Crystal record: MnRuAs2P2 (P2/m)

This crystal was derived from MnRuAs4 (P2/m) by making a 1 + 1 superlattice of As and P (010) planes (on the ordered crystal's own axes). Under r2SCAN, the cell relaxed in another spin state than its last run found. The relaxed state has a net moment of 1.1 μB per cell, against 1.8, and lies 0.045 eV per cell higher. The last r2SCAN run on this cell left a force of 0.33 eV/Å and a stress of 5.5 GPa, so it isn't at rest in the electronic state that this run found. That state may be a false one, with values that are far off. Relaxed with r2SCAN (GPAW) in place of r2SCAN (VASP), this cell has proportions that differ by 4%, so its geometry is uncertain.

How was it computed?
r2SCAN: meta-GGA DFT (VASP), gave the structure
PBEsol: plane-wave DFT (VASP), relaxed for itself
PBEsol+SOC: plane-wave DFT (VASP), at the r2SCAN geometry

Computing times, on virtual CPUs of a shared Intel Xeon server
Method | k-points | One run
r2SCAN (VASP) | 12×7×6 | not given
r2SCAN (GPAW) | 12×7×6 | 5.3 min on 8 CPUs
PBEsol (VASP) | 12×7×6 | not given
PBEsol+SOC (VASP) | 12×7×6 | not given
MS-PBEl (VASP) | 12×7×6 | not given
PBEsol+DMFT (w2dynamics) | 12×8×6 | not given
One run is the wall time to compute the 6-atom cell from scratch, at fixed geometry with those k-points, plus any analysis of its bands, orbitals and charges, which differs between methods. DMFT's k-points and times are for primitive cells, which can have fewer atoms, and one run covers its bands and all the iterations of its loop.

r2SCAN tends to overstate a metal's moments. The formation energy's elemental references include antiferromagnetic fcc Mn and orthorhombic P. The density of states is a broadened average over interpolated bands, and can be 20% or more from the value at the Fermi level itself. Bulk MnRuAs2P2 (1 + 1 superlattice) was computed with parallel spins. At its relaxed geometry under PBEsol, the lower of two antiparallel starts ends within 15 meV per magnetic atom, so the true order is left open. That test may not hold for r2SCAN, which finds much larger moments.

Where are the atoms?
The crystal is monoclinic (P2/m). Its primitive cell in fractional coordinates:
a, b, c = 2.903, 5.223, 6.027 Å; α, β, γ = 88.88°, 90°, 90°
Mn 0 0 0
P 0 0.837 0.3734
P 0 0.163 0.6266
As 0.5 0.6815 0.8678
As 0.5 0.3185 0.1322
Ru 0.5 0.5 0.5

What does the calculation predict?
Method | Formation energy (eV/atom) | Spin moment per atom (μB) | Volume per atom (Å³) | Density of states within 0.4 eV of E_F (states/eV per atom)
r2SCAN | −0.383 | 0.31 | 15.23 | 0.29
PBEsol | −0.437 | 0.17 | 14.82 | 0.38
PBEsol+SOC | n/a | 0.17 | n/a | 0.36

It has no band gap in r2SCAN. In GPAW, r2SCAN gives a volume per atom of 15.82 Å³. The hybrid HSE06 in the program VASP has no result, as it failed a test of convergence. Dynamical mean-field theory (PBEsol+DMFT in w2dynamics; U = 6 eV and J = 0.76 eV on Mn d; U = 4.7 eV and J = 0.62 eV on Ru d; a static U of 2 eV on As p and 2 eV on P p) describes the paramagnet at 600 K. Such results depend on U and J, and some true Mott insulators stay metals. The paramagnet is a metal whose quasiparticles are damped, so its mass enhancement is rough. It has a mass enhancement of 2.6 and unscreened d moments of up to 1.3 μB.

What is known of its stability?
At 0 K, the machine-learned potential PET-OMat-S finds no imaginary vibration in a supercell of 24 atoms.